Relaxed structures: MnFeCo

In MnFeCo, every Co atom was replaced by Ni, Pd or Pt. Each began in the structure of MnFeCo, and the atoms and the lattice relaxed within its symmetry.

MnFeNi (P3m1), relaxed in LDA (VASP):
{"group": "P3m1", "cell": {"a": 2.406, "c": 5.929}, "sites": [["Fe", "1c", "2/3", "1/3", 0.6568], ["Mn", "1b", "1/3", "2/3", 0.3431], ["Ni", "1a", 0, 0, 0.0001]]}

MnFePd (P3m1), held on the lattice of MnFeCo, relaxed in LDA (VASP):
{"group": "P3m1", "cell": {"a": 2.396, "c": 5.883}, "sites": [["Fe", "1c", "2/3", "1/3", 0.6478], ["Mn", "1b", "1/3", "2/3", 0.3526], ["Pd", "1a", 0, 0, 0.9996]]}
